Relaxed structures: Fe2Co2PtNi3

In Fe2Co2PtNi3, every Ni atom was replaced by Mn or Au. Each began in the structure of Fe2Co2PtNi3, and the atoms and the lattice relaxed within its symmetry.

Fe2Co2PtAu3 (P4mm), held on the lattice of Fe2Co2PtNi3, spin-polarized, relaxed in PBE:
{"group": "P4mm", "cell": {"a": 3.629, "c": 7.173}, "sites": [["Au", "1b", 0.5, 0.5, 0.0215], ["Au", "2c", 0, 0.5, 0.7481], ["Co", "2c", 0, 0.5, 0.2517], ["Fe", "1a", 0, 0, 0.0365], ["Fe", "1a", 0, 0, 0.4656], ["Pt", "1b", 0.5, 0.5, 0.4767]]}
